Relaxed structures: CdBe7S5Se3

In CdBe7S5Se3, every Cd atom was replaced by Mg or Hg. Each began in the structure of CdBe7S5Se3, and the atoms and the lattice relaxed within its symmetry.

CdBe7S5Se3 (P3m1), relaxed in PBEsol (GPAW):
{"group": "P3m1", "cell": {"a": 3.574, "c": 23.747}, "sites": [["Be", "1a", 0, 0, 0.2564], ["Be", "1a", 0, 0, 0.614], ["Be", "1b", "1/3", "2/3", 0.0138], ["Be", "1b", "1/3", "2/3", 0.4986], ["Be", "1c", "2/3", "1/3", 0.1295], ["Be", "1c", "2/3", "1/3", 0.3722], ["Be", "1c", "2/3", "1/3", 0.7402], ["Cd", "1a", 0, 0, 0.882], ["S", "1a", 0, 0, 0.3448], ["S", "1a", 0, 0, 0.9864], ["S", "1b", "1/3", "2/3", 0.1022], ["S", "1b", "1/3", "2/3", 0.5866], ["S", "1c", "2/3", "1/3", 0.8276], ["Se", "1a", 0, 0, 0.7075], ["Se", "1c", "2/3", "1/3", 0.223], ["Se", "1c", "2/3", "1/3", 0.4656]]}

CdBe7S5Se3 (P3m1), relaxed in WC (Quantum ESPRESSO):
{"group": "P3m1", "cell": {"a": 3.573, "c": 23.761}, "sites": [["Be", "1a", 0, 0, 0.2565], ["Be", "1a", 0, 0, 0.6137], ["Be", "1b", "1/3", "2/3", 0.0141], ["Be", "1b", "1/3", "2/3", 0.4986], ["Be", "1c", "2/3", "1/3", 0.1297], ["Be", "1c", "2/3", "1/3", 0.3721], ["Be", "1c", "2/3", "1/3", 0.7399], ["Cd", "1a", 0, 0, 0.8822], ["S", "1a", 0, 0, 0.3448], ["S", "1a", 0, 0, 0.9868], ["S", "1b", "1/3", "2/3", 0.1024], ["S", "1b", "1/3", "2/3", 0.5864], ["S", "1c", "2/3", "1/3", 0.8271], ["Se", "1a", 0, 0, 0.7072], ["Se", "1c", "2/3", "1/3", 0.2232], ["Se", "1c", "2/3", "1/3", 0.4656]]}

CdBe7S5Se3 (P3m1), relaxed in r2SCAN+rVV10 (VASP):
{"group": "P3m1", "cell": {"a": 3.584, "c": 23.844}, "sites": [["Be", "1a", 0, 0, 0.2566], ["Be", "1a", 0, 0, 0.6138], ["Be", "1b", "1/3", "2/3", 0.0144], ["Be", "1b", "1/3", "2/3", 0.4985], ["Be", "1c", "2/3", "1/3", 0.13], ["Be", "1c", "2/3", "1/3", 0.3724], ["Be", "1c", "2/3", "1/3", 0.7397], ["Cd", "1a", 0, 0, 0.882], ["S", "1a", 0, 0, 0.3447], ["S", "1a", 0, 0, 0.9868], ["S", "1b", "1/3", "2/3", 0.1025], ["S", "1b", "1/3", "2/3", 0.5862], ["S", "1c", "2/3", "1/3", 0.8269], ["Se", "1a", 0, 0, 0.7071], ["Se", "1c", "2/3", "1/3", 0.2232], ["Se", "1c", "2/3", "1/3", 0.4656]]}

MgBe7S5Se3 (P3m1), relaxed in PBEsol (GPAW):
{"group": "P3m1", "cell": {"a": 3.567, "c": 23.573}, "sites": [["Be", "1a", 0, 0, 0.2555], ["Be", "1a", 0, 0, 0.616], ["Be", "1b", "1/3", "2/3", 0.011], ["Be", "1b", "1/3", "2/3", 0.4997], ["Be", "1c", "2/3", "1/3", 0.1275], ["Be", "1c", "2/3", "1/3", 0.3722], ["Be", "1c", "2/3", "1/3", 0.7435], ["Mg", "1a", 0, 0, 0.8786], ["S", "1a", 0, 0, 0.3446], ["S", "1a", 0, 0, 0.9827], ["S", "1b", "1/3", "2/3", 0.1], ["S", "1b", "1/3", "2/3", 0.5885], ["S", "1c", "2/3", "1/3", 0.8321], ["Se", "1a", 0, 0, 0.7104], ["Se", "1c", "2/3", "1/3", 0.2219], ["Se", "1c", "2/3", "1/3", 0.4665]]}

MgBe7S5Se3 (P3m1), relaxed in r2SCAN+rVV10 (VASP):
{"group": "P3m1", "cell": {"a": 3.576, "c": 23.602}, "sites": [["Be", "1a", 0, 0, 0.2552], ["Be", "1a", 0, 0, 0.6165], ["Be", "1b", "1/3", "2/3", 0.0104], ["Be", "1b", "1/3", "2/3", 0.5], ["Be", "1c", "2/3", "1/3", 0.1272], ["Be", "1c", "2/3", "1/3", 0.3724], ["Be", "1c", "2/3", "1/3", 0.7441], ["Mg", "1a", 0, 0, 0.8782], ["S", "1a", 0, 0, 0.3445], ["S", "1a", 0, 0, 0.9818], ["S", "1b", "1/3", "2/3", 0.0994], ["S", "1b", "1/3", "2/3", 0.5888], ["S", "1c", "2/3", "1/3", 0.8328], ["Se", "1a", 0, 0, 0.7109], ["Se", "1c", "2/3", "1/3", 0.2216], ["Se", "1c", "2/3", "1/3", 0.4667]]}

HgBe7S5Se3 (P3m1), relaxed in PBEsol (GPAW):
{"group": "P3m1", "cell": {"a": 3.573, "c": 23.835}, "sites": [["Be", "1a", 0, 0, 0.2567], ["Be", "1a", 0, 0, 0.6131], ["Be", "1b", "1/3", "2/3", 0.0149], ["Be", "1b", "1/3", "2/3", 0.4981], ["Be", "1c", "2/3", "1/3", 0.1303], ["Be", "1c", "2/3", "1/3", 0.3721], ["Be", "1c", "2/3", "1/3", 0.7387], ["Hg", "1a", 0, 0, 0.8845], ["S", "1a", 0, 0, 0.3447], ["S", "1a", 0, 0, 0.988], ["S", "1b", "1/3", "2/3", 0.103], ["S", "1b", "1/3", "2/3", 0.5857], ["S", "1c", "2/3", "1/3", 0.8257], ["Se", "1a", 0, 0, 0.7062], ["Se", "1c", "2/3", "1/3", 0.2234], ["Se", "1c", "2/3", "1/3", 0.4652]]}

HgBe7S5Se3 (P3m1), relaxed in WC (Quantum ESPRESSO):
{"group": "P3m1", "cell": {"a": 3.572, "c": 23.831}, "sites": [["Be", "1a", 0, 0, 0.2567], ["Be", "1a", 0, 0, 0.6131], ["Be", "1b", "1/3", "2/3", 0.0148], ["Be", "1b", "1/3", "2/3", 0.4982], ["Be", "1c", "2/3", "1/3", 0.1302], ["Be", "1c", "2/3", "1/3", 0.372], ["Be", "1c", "2/3", "1/3", 0.7389], ["Hg", "1a", 0, 0, 0.8848], ["S", "1a", 0, 0, 0.3446], ["S", "1a", 0, 0, 0.988], ["S", "1b", "1/3", "2/3", 0.1028], ["S", "1b", "1/3", "2/3", 0.5857], ["S", "1c", "2/3", "1/3", 0.8258], ["Se", "1a", 0, 0, 0.7063], ["Se", "1c", "2/3", "1/3", 0.2233], ["Se", "1c", "2/3", "1/3", 0.4651]]}

HgBe7S5Se3 (P3m1), relaxed in r2SCAN+rVV10 (VASP):
{"group": "P3m1", "cell": {"a": 3.581, "c": 23.907}, "sites": [["Be", "1a", 0, 0, 0.2568], ["Be", "1a", 0, 0, 0.6132], ["Be", "1b", "1/3", "2/3", 0.015], ["Be", "1b", "1/3", "2/3", 0.4982], ["Be", "1c", "2/3", "1/3", 0.1306], ["Be", "1c", "2/3", "1/3", 0.3724], ["Be", "1c", "2/3", "1/3", 0.7386], ["Hg", "1a", 0, 0, 0.8846], ["S", "1a", 0, 0, 0.3446], ["S", "1a", 0, 0, 0.988], ["S", "1b", "1/3", "2/3", 0.1029], ["S", "1b", "1/3", "2/3", 0.5855], ["S", "1c", "2/3", "1/3", 0.8254], ["Se", "1a", 0, 0, 0.7061], ["Se", "1c", "2/3", "1/3", 0.2234], ["Se", "1c", "2/3", "1/3", 0.4652]]}
